Relaxed structures: La4PoTe3

One point defect at a time was put into La4PoTe3: La vacancy (next to 2 Po and 4 Te); La vacancy (next to 6 Te). The perfect cell has 32 atoms. In each cell the atoms and the lattice relaxed.

A neutral La vacancy (next to 2 Po and 4 Te) in La4PoTe3 (Pm-3m), 32-atom cell, relaxed in r2SCAN (our DFT code):
{"group": "I4/mmm", "cell": {"a": 13.06, "c": 13.005}, "sites": [["La", "2b", 0, 0, 0.5], ["La", "4c", 0, 0.5, 0], ["La", "8h", 0.2494, 0.2494, 0.5], ["La", "16n", 0, 0.2492, 0.2509], ["Po", "4d", 0, 0.5, 0.25], ["Po", "4e", 0, 0, 0.237], ["Te", "8f", 0.25, 0.25, 0.25], ["Te", "8i", 0, 0.2479, 0], ["Te", "8j", 0, 0.2499, 0.5]]}

A neutral La vacancy (next to 2 Po and 4 Te) in La4PoTe3 (Pm-3m), 32-atom cell, relaxed in PBEsol (VASP):
{"group": "I4/mmm", "cell": {"a": 12.846, "c": 12.789}, "sites": [["La", "2b", 0, 0, 0.5], ["La", "4c", 0, 0.5, 0], ["La", "8h", 0.2494, 0.2494, 0.5], ["La", "16n", 0, 0.2493, 0.2508], ["Po", "4d", 0, 0.5, 0.25], ["Po", "4e", 0, 0, 0.2341], ["Te", "8f", 0.25, 0.25, 0.25], ["Te", "8i", 0, 0.2457, 0], ["Te", "8j", 0, 0.25, 0.5]]}

A neutral La vacancy (next to 2 Po and 4 Te) in La4PoTe3 (Pm-3m), 32-atom cell, relaxed in LDA (CP2K):
{"group": "I4/mmm", "cell": {"a": 12.787, "c": 12.74}, "sites": [["La", "2b", 0, 0, 0.5], ["La", "4c", 0, 0.5, 0], ["La", "8h", 0.2493, 0.2493, 0.5], ["La", "16n", 0, 0.2493, 0.251], ["Po", "4d", 0, 0.5, 0.25], ["Po", "4e", 0, 0, 0.2334], ["Te", "8f", 0.25, 0.25, 0.25], ["Te", "8i", 0, 0.2447, 0], ["Te", "8j", 0, 0.2499, 0.5]]}

A neutral La vacancy (next to 6 Te) in La4PoTe3 (Pm-3m), 32-atom cell, relaxed in LDA (CP2K):
{"group": "Im-3m", "cell": {"a": 12.784}, "sites": [["La", "6b", 0, 0, 0.5], ["La", "24h", 0, 0.2504, 0.2504], ["Po", "8c", 0.25, 0.25, 0.25], ["Te", "12d", 0, 0.25, 0.5], ["Te", "12e", 0, 0, 0.2439]]}
